Relaxed structures: TiNb2MoN4

Films of TiNb2MoN4 with (11-20) faces were cut to different thicknesses. Each has the bulk's composition, and bare surfaces. The in-plane lattice was held at the bulk's, and all atoms relaxed.

TiNb2MoN4 (P-6m2), relaxed in PBE (Quantum ESPRESSO):
{"group": "P-6m2", "cell": {"a": 2.901, "c": 11.432}, "sites": [["Mo", "1a", 0, 0, 0], ["N", "2h", "1/3", "2/3", 0.118], ["N", "2i", "2/3", "1/3", 0.3806], ["Nb", "2g", 0, 0, 0.254], ["Ti", "1b", 0, 0, 0.5]]}

The (11-20) surface of TiNb2MoN4 (P-6m2), 4.4 Å film, relaxed in PBE (Quantum ESPRESSO):
24
Lattice="11.4321 0 0 0 5.0252 0 0 0 15.9027" pbc="T T F"
N 1.463 0.886 6.569
N 9.969 0.886 6.569
Nb 2.858 2.542 6.639
Nb 8.574 2.542 6.639
Ti 5.716 2.779 6.616
N 4.295 4.087 6.583
N 7.137 4.087 6.583
Mo 0 2.236 6.775
Nb 2.896 0.055 7.951
Nb 8.536 0.055 7.951
N 4.351 1.691 7.951
N 7.081 1.691 7.951
N 1.513 3.411 7.951
N 9.919 3.411 7.951
Mo 0 4.89 7.951
Ti 5.716 5.007 7.951
Mo 0 2.236 9.127
N 1.463 0.886 9.333
N 9.969 0.886 9.333
Nb 2.858 2.542 9.263
Nb 8.574 2.542 9.263
Ti 5.716 2.779 9.287
N 4.295 4.087 9.32
N 7.137 4.087 9.32

The (11-20) surface of TiNb2MoN4 (P-6m2), 5.8 Å film, relaxed in PBE (Quantum ESPRESSO):
32
Lattice="11.4321 0 0 0 5.0252 0 0 0 17.354" pbc="T T F"
N 1.441 0.914 6.612
N 9.991 0.914 6.612
Ti 5.716 2.72 6.639
Mo 0 2.323 6.723
Nb 2.832 2.567 6.673
Nb 8.6 2.567 6.673
N 4.29 4.056 6.653
N 7.142 4.056 6.653
N 4.346 1.643 7.827
N 7.086 1.643 7.827
Nb 2.878 0.017 7.888
Nb 8.554 0.017 7.888
N 1.391 3.373 7.92
N 10.041 3.373 7.92
Mo 0 4.996 7.891
Ti 5.716 5.023 7.887
N 1.391 0.861 9.434
N 10.041 0.861 9.434
Mo 0 2.483 9.463
Nb 2.878 2.529 9.466
Ti 5.716 2.511 9.467
Nb 8.554 2.529 9.466
N 4.346 4.156 9.527
N 7.086 4.156 9.527
Mo 0 4.835 10.631
Nb 2.832 0.054 10.681
Nb 8.6 0.054 10.681
Ti 5.716 0.208 10.715
N 4.29 1.543 10.701
N 7.142 1.543 10.701
N 1.441 3.427 10.742
N 9.991 3.427 10.742

The (11-20) surface of TiNb2MoN4 (P-6m2), 7.3 Å film, relaxed in PBE (Quantum ESPRESSO):
40
Lattice="11.4321 0 0 0 5.0252 0 0 0 18.8053" pbc="T T F"
N 1.425 0.909 6.612
N 10.007 0.909 6.612
Nb 2.821 2.553 6.645
Nb 8.611 2.553 6.645
Ti 5.716 2.749 6.61
N 4.284 4.062 6.617
N 7.148 4.062 6.617
Mo 0 2.338 6.672
N 4.334 1.662 7.865
N 7.098 1.662 7.865
N 1.372 3.367 7.94
N 10.061 3.367 7.94
Mo 0 5.017 7.931
Nb 2.884 5.017 7.854
Ti 5.716 4.998 7.927
Nb 8.548 5.017 7.854
N 1.373 0.816 9.403
N 10.059 0.816 9.403
Mo 0 2.479 9.403
Nb 2.888 2.513 9.403
Nb 8.544 2.513 9.403
Ti 5.716 2.568 9.403
N 4.345 4.207 9.403
N 7.087 4.207 9.403
N 4.334 1.662 10.94
N 7.098 1.662 10.94
N 1.372 3.367 10.866
N 10.061 3.367 10.866
Mo 0 5.017 10.874
Ti 5.716 4.998 10.878
Nb 2.884 5.017 10.952
Nb 8.548 5.017 10.952
Mo 0 2.338 12.133
N 1.425 0.909 12.194
N 10.007 0.909 12.194
Nb 2.821 2.553 12.16
Nb 8.611 2.553 12.16
Ti 5.716 2.749 12.196
N 4.284 4.062 12.189
N 7.148 4.062 12.189
